Relaxed structures: CdSe

Films of CdSe with (10-10) faces were cut to different thicknesses. Each has the bulk's composition, and bare surfaces. The in-plane lattice was held at the bulk's, and all atoms relaxed.

The (10-10) surface of CdSe (P63mc), 3.7 Å film, relaxed in PBEsol (GPAW):
4
Lattice="4.2956 0 0 0 7.0126 0 0 0 14.2437" pbc="T T F"
Se 2.148 5.978 6.175
Cd 0 0.172 6.946
Cd 2.148 3.678 7.298
Se 0 2.472 8.068

The (10-10) surface of CdSe (P63mc), 7.5 Å film, relaxed in PBEsol (GPAW):
8
Lattice="4.2956 0 0 0 7.0126 0 0 0 17.9747" pbc="T T F"
Se 2.148 6.149 6.229
Cd 2.148 3.819 7.197
Cd 0 6.831 7.543
Se 0 2.514 7.864
Se 0 6.021 10.111
Cd 0 3.324 10.432
Cd 2.148 0.313 10.777
Se 2.148 2.643 11.746

The (10-10) surface of CdSe (P63mc), 11.2 Å film, relaxed in PBEsol (GPAW):
12
Lattice="4.2956 0 0 0 7.0126 0 0 0 21.7058" pbc="T T F"
Se 2.148 6.213 6.256
Cd 2.148 3.868 7.172
Cd 0 6.869 7.589
Se 0 2.552 7.818
Se 0 6.055 10.135
Cd 0 3.411 10.335
Cd 2.148 6.918 11.371
Se 2.148 2.549 11.571
Se 2.148 6.058 13.888
Cd 2.148 3.363 14.117
Cd 0 0.362 14.534
Se 0 2.707 15.45

The (10-10) surface of CdSe (P63mc), 14.9 Å film, relaxed in PBEsol (GPAW):
16
Lattice="4.2956 0 0 0 7.0126 0 0 0 25.4369" pbc="T T F"
Se 2.148 6.245 6.272
Cd 2.148 3.892 7.163
Cd 0 6.886 7.613
Se 0 2.574 7.802
Se 0 6.085 10.16
Cd 0 3.446 10.31
Cd 2.148 6.936 11.411
Se 2.148 2.562 11.533
Se 2.148 6.069 13.904
Cd 2.148 3.429 14.026
Cd 0 6.952 15.126
Se 0 2.578 15.277
Se 0 6.08 17.635
Cd 0 3.38 17.824
Cd 2.148 0.386 18.274
Se 2.148 2.739 19.165
